Computed properties of In6GaSb7 (R3)

In6GaSb7 was modelled from In6GaP7 (R3; itself made from InP by substitution) by replacing P by Sb.

r2SCAN: meta-GGA DFT (our DFT code), gave the structure
HSE06: hybrid DFT (VASP), relaxed for itself
PBEsol: plane-wave DFT (our DFT code), relaxed for itself

Computing times, on virtual CPUs of a shared Intel Xeon server
Method | k-points | One run
r2SCAN (our DFT code) | 4×4×4 | 2.3 min on 8 CPUs
PBEsol (our DFT code) | 4×4×4 | 4.8 min on 2 CPUs
r2SCAN+rVV10 (our DFT code) | 4×4×4 | 2.4 min on 2 CPUs
HSE06 (VASP) | 2×2×2 | not given
HISS (our DFT code) | 2×2×2 | 3.3 min on 12 CPUs
One run is the wall time to compute the 14-atom cell from scratch, at fixed geometry with those k-points, plus any analysis of its bands, orbitals and charges, which differs between methods. Semilocal runs correct the energies, forces and stresses of HSE06 (VASP) and HISS (our DFT code) for a coarse k-mesh, and a single run's time leaves them out.

Spin-orbit coupling is left out of the properties listed below, though the crystal holds Sb. The HSE06 k-mesh is coarse, which can put its gap about 0.1 eV off.

{"space_group": "R3 (No. 146, hexagonal axes)", "abc_angstrom": [12.146, 12.146, 11.247], "angles": [90, 90, 120], "sites": [["Sb", "9b", 0.1069, 0.6233, 0.3035], ["Sb", "9b", 0.2379, 0.0494, 0.2956], ["Sb", "3a", 0, 0, 0.9528], ["Ga", "3a", 0, 0, 0.7151], ["In", "9b", 0.2391, 0.0495, 0.0437], ["In", "9b", 0.0946, 0.6171, 0.0513]]}

At 0 K, PBEsol finds no imaginary vibration at the zone centre.

Band gap (eV): r2SCAN gives 0.06, HSE06 gives 0.34, PBEsol gives 0.00
Formation energy (eV/atom): r2SCAN gives −0.239, HSE06 gives −0.227, PBEsol gives −0.078
Volume per atom (Å³): r2SCAN gives 34.21, HSE06 gives 34.09, PBEsol gives 33.69
Bulk modulus (GPa): r2SCAN gives 44, PBEsol gives 44

The r2SCAN gap is so narrow that the bands may be crossed or inverted. The hybrid HISS in our DFT code disagrees on the band gap, giving 0.76 eV. GAM in the program VASP disagrees on the volume per atom, giving 37.47 Å³.